Relaxed structures: InGa2Al3N6

One point defect at a time was put into InGa2Al3N6: Ga vacancy (site 1 of 2); Al-on-In antisite; Al interstitial. The perfect cell has 48 atoms. Its lattice was held, and the atoms relaxed.

A neutral Ga vacancy (site 1 of 2) in InGa2Al3N6 (P3m1), 48-atom cell, spin-polarized, relaxed in PBE:
{"group": "P3m1", "cell": {"a": 6.448, "c": 15.816}, "sites": [["Al", "1c", "2/3", "1/3", 0.3231], ["Al", "1c", "2/3", "1/3", 0.6774], ["Al", "1c", "2/3", "1/3", 0.9981], ["Al", "3d", 0.1662, 0.3325, 0.677], ["Al", "3d", 0.1677, 0.3353, 0.3224], ["Al", "3d", 0.1678, 0.3356, 0.9999], ["Ga", "1a", 0, 0, 0.8384], ["Ga", "3d", 0, 0.5, 0.8372], ["Ga", "3d", 0.5021, 0.0041, 0.1586], ["In", "1a", 0, 0, 0.4962], ["In", "3d", 0.5003, 0.0005, 0.4983], ["N", "1a", 0, 0, 0.0218], ["N", "1a", 0, 0, 0.3569], ["N", "1a", 0, 0, 0.7128], ["N", "1c", "2/3", "1/3", 0.2025], ["N", "1c", "2/3", "1/3", 0.5586], ["N", "1c", "2/3", "1/3", 0.8778], ["N", "3d", 0.0003, 0.5002, 0.7122], ["N", "3d", 0.166, 0.3319, 0.5576], ["N", "3d", 0.1673, 0.3346, 0.8783], ["N", "3d", 0.183, 0.366, 0.2045], ["N", "3d", 0.5006, 0.0012, 0.0341], ["N", "3d", 0.5008, 0.0016, 0.3605]]}

A neutral Al-on-In antisite in InGa2Al3N6 (P3m1), 48-atom cell, relaxed in PBE:
{"group": "P3m1", "cell": {"a": 6.448, "c": 15.816}, "sites": [["Al", "1a", 0, 0, 0.5031], ["Al", "1c", "2/3", "1/3", 0.3234], ["Al", "1c", "2/3", "1/3", 0.6743], ["Al", "1c", "2/3", "1/3", 0.9992], ["Al", "3d", 0.1648, 0.3296, 0.3267], ["Al", "3d", 0.1649, 0.3297, 0.6719], ["Al", "3d", 0.1669, 0.3339, 0.9991], ["Ga", "1a", 0, 0, 0.161], ["Ga", "1a", 0, 0, 0.8361], ["Ga", "3d", 0.0006, 0.5003, 0.1624], ["Ga", "3d", 0.0011, 0.5005, 0.835], ["In", "3d", 0.0004, 0.5002, 0.4979], ["N", "1a", 0, 0, 0.0354], ["N", "1a", 0, 0, 0.3736], ["N", "1a", 0, 0, 0.7108], ["N", "1c", "2/3", "1/3", 0.203], ["N", "1c", "2/3", "1/3", 0.5564], ["N", "1c", "2/3", "1/3", 0.8774], ["N", "3d", 0.0003, 0.5002, 0.0361], ["N", "3d", 0.0019, 0.501, 0.7086], ["N", "3d", 0.1533, 0.3066, 0.5508], ["N", "3d", 0.1655, 0.3309, 0.205], ["N", "3d", 0.1669, 0.3338, 0.878], ["N", "3d", 0.5003, 0.0006, 0.3591]]}

A neutral Al interstitial in InGa2Al3N6 (P3m1), 48-atom cell, spin-polarized, relaxed in PBE:
{"group": "P3m1", "cell": {"a": 6.448, "c": 15.816}, "sites": [["Al", "1a", 0, 0, 0.4001], ["Al", "1b", "1/3", "2/3", 0.3204], ["Al", "1b", "1/3", "2/3", 0.6903], ["Al", "1b", "1/3", "2/3", 0.9976], ["Al", "3d", 0.3311, 0.1656, 0.9987], ["Al", "3d", 0.3397, 0.1698, 0.6876], ["Al", "3d", 0.3539, 0.1769, 0.3042], ["Ga", "1c", "2/3", "1/3", 0.1473], ["Ga", "1c", "2/3", "1/3", 0.8451], ["Ga", "3d", 0.1659, 0.3318, 0.8418], ["Ga", "3d", 0.1689, 0.3379, 0.1552], ["In", "1c", "2/3", "1/3", 0.4991], ["In", "3d", 0.1668, 0.3336, 0.5192], ["N", "1b", "1/3", "2/3", 0.1993], ["N", "1b", "1/3", "2/3", 0.574], ["N", "1b", "1/3", "2/3", 0.8797], ["N", "1c", "2/3", "1/3", 0.0273], ["N", "1c", "2/3", "1/3", 0.3493], ["N", "1c", "2/3", "1/3", 0.7242], ["N", "3d", 0.1558, 0.3117, 0.3408], ["N", "3d", 0.1658, 0.3316, 0.7195], ["N", "3d", 0.1677, 0.3353, 0.0325], ["N", "3d", 0.331, 0.1655, 0.8813], ["N", "3d", 0.3393, 0.1696, 0.1881], ["N", "3d", 0.3522, 0.1761, 0.5711]]}
